Relaxed structures: TiMo

Films of TiMo with (100) faces were cut to different thicknesses. Each has the bulk's composition, and bare surfaces. The in-plane lattice was held at the bulk's, and all atoms relaxed.

TiMo (Cmmm), relaxed in PBE (Quantum ESPRESSO):
{"group": "Cmmm", "cell": {"a": 3.174, "b": 4.668, "c": 4.303}, "sites": [["Mo", "2a", 0, 0, 0], ["Ti", "2c", 0, 0.5, 0.5]]}

The (100) surface of TiMo (Cmmm), 6.3 Å film, relaxed in PBE (Quantum ESPRESSO):
8
Lattice="4.3034 0 0 0 4.6681 0 0 0 17.7615" pbc="T T F"
Ti 2.152 0 6.551
Mo 0 2.334 6.702
Mo 0 0 7.976
Ti 2.152 2.334 8.134
Ti 2.152 0 9.628
Mo 0 2.334 9.785
Mo 0 0 11.06
Ti 2.152 2.334 11.21

The (100) surface of TiMo (Cmmm), 7.9 Å film, relaxed in PBE (Quantum ESPRESSO):
10
Lattice="4.3034 0 0 0 4.6681 0 0 0 19.3486" pbc="T T F"
Ti 2.152 0 6.562
Mo 0 2.334 6.731
Mo 0 0 8.03
Ti 2.152 2.334 8.098
Ti 2.152 0 9.674
Mo 0 2.334 9.674
Mo 0 0 11.318
Ti 2.152 2.334 11.251
Mo 0 2.334 12.618
Ti 2.152 0 12.786

The (100) surface of TiMo (Cmmm), 9.5 Å film, relaxed in PBE (Quantum ESPRESSO):
12
Lattice="4.3034 0 0 0 4.6681 0 0 0 20.9358" pbc="T T F"
Ti 2.152 0 6.562
Mo 0 2.334 6.701
Mo 0 0 8.031
Ti 2.152 2.334 8.106
Ti 2.152 0 9.642
Mo 0 2.334 9.686
Mo 0 0 11.25
Ti 2.152 2.334 11.294
Ti 2.152 0 12.83
Mo 0 2.334 12.904
Mo 0 0 14.235
Ti 2.152 2.334 14.373

The (100) surface of TiMo (Cmmm), 11.1 Å film, relaxed in PBE (Quantum ESPRESSO):
14
Lattice="4.3034 0 0 0 4.6681 0 0 0 22.5229" pbc="T T F"
Ti 2.152 0 6.558
Mo 0 2.334 6.71
Mo 0 0 8.026
Ti 2.152 2.334 8.113
Ti 2.152 0 9.659
Mo 0 2.334 9.705
Mo 0 0 11.261
Ti 2.152 2.334 11.261
Mo 0 2.334 12.818
Ti 2.152 0 12.864
Ti 2.152 2.334 14.41
Mo 0 0 14.497
Mo 0 2.334 15.813
Ti 2.152 0 15.964
